Relaxed structures: PtNiAl2

One point defect at a time was put into PtNiAl2: Ni-on-Al antisite (site 2 of 2); Pt-on-Ni antisite. The perfect cell has 32 atoms. Its lattice was held, and the atoms relaxed.

A neutral Ni-on-Al antisite (site 2 of 2) in PtNiAl2 (I4/mmm), 32-atom cell, relaxed in r2SCAN:
{"group": "I-42m", "cell": {"a": 5.858, "c": 24.664}, "sites": [["Al", "2b", 0, 0, 0.5], ["Al", "4c", 0, 0.5, 0], ["Al", "4d", 0, 0.5, 0.25], ["Al", "4e", 0, 0, 0.1231], ["Al", "4e", 0, 0, 0.2499], ["Al", "4e", 0, 0, 0.3769], ["Al", "8h", 0, 0.5, 0.1244], ["Ni", "2a", 0, 0, 0], ["Ni", "8i", 0.2474, 0.2474, 0.934], ["Ni", "8i", 0.2495, 0.2495, 0.8177], ["Pt", "8i", 0.248, 0.248, 0.5598], ["Pt", "8i", 0.2499, 0.2499, 0.6902]]}

A neutral Ni-on-Al antisite (site 2 of 2) in PtNiAl2 (I4/mmm), 32-atom cell, relaxed in PBEsol:
{"group": "I-42m", "cell": {"a": 5.859, "c": 24.544}, "sites": [["Al", "2b", 0, 0, 0.5], ["Al", "4c", 0, 0.5, 0], ["Al", "4d", 0, 0.5, 0.25], ["Al", "4e", 0, 0, 0.1229], ["Al", "4e", 0, 0, 0.25], ["Al", "4e", 0, 0, 0.3768], ["Al", "8h", 0, 0.5, 0.1244], ["Ni", "2a", 0, 0, 0], ["Ni", "8i", 0.2474, 0.2474, 0.9346], ["Ni", "8i", 0.2494, 0.2494, 0.8173], ["Pt", "8i", 0.2481, 0.2481, 0.56], ["Pt", "8i", 0.2499, 0.2499, 0.1899]]}

A neutral Pt-on-Ni antisite in PtNiAl2 (I4/mmm), 32-atom cell, relaxed in r2SCAN:
{"group": "I4mm", "cell": {"a": 5.858, "c": 24.664}, "sites": [["Al", "8c", 0.2433, 0.2433, 0.4981], ["Al", "8c", 0.2442, 0.2442, 0.6269], ["Al", "8c", 0.2452, 0.2452, 0.2508], ["Al", "8c", 0.2467, 0.2467, 0.8744], ["Ni", "2a", 0, 0, 0.438], ["Ni", "2a", 0, 0, 0.5565], ["Ni", "2a", 0, 0, 0.9406], ["Ni", "4b", 0, 0.5, 0.1924], ["Ni", "4b", 0, 0.5, 0.3082], ["Pt", "2a", 0, 0, 0.0552], ["Pt", "2a", 0, 0, 0.1836], ["Pt", "2a", 0, 0, 0.318], ["Pt", "2a", 0, 0, 0.6896], ["Pt", "2a", 0, 0, 0.813], ["Pt", "4b", 0, 0.5, 0.0677], ["Pt", "4b", 0, 0.5, 0.434]]}

A neutral Pt-on-Ni antisite in PtNiAl2 (I4/mmm), 32-atom cell, relaxed in PBEsol:
{"group": "I4mm", "cell": {"a": 5.859, "c": 24.544}, "sites": [["Al", "8c", 0.2432, 0.2432, 0.4982], ["Al", "8c", 0.2438, 0.2438, 0.6268], ["Al", "8c", 0.2448, 0.2448, 0.2507], ["Al", "8c", 0.2462, 0.2462, 0.8745], ["Ni", "2a", 0, 0, 0.4376], ["Ni", "2a", 0, 0, 0.557], ["Ni", "2a", 0, 0, 0.9411], ["Ni", "4b", 0, 0.5, 0.192], ["Ni", "4b", 0, 0.5, 0.3086], ["Pt", "2a", 0, 0, 0.0563], ["Pt", "2a", 0, 0, 0.1833], ["Pt", "2a", 0, 0, 0.318], ["Pt", "2a", 0, 0, 0.6899], ["Pt", "2a", 0, 0, 0.8126], ["Pt", "4b", 0, 0.5, 0.067], ["Pt", "4b", 0, 0.5, 0.4343]]}
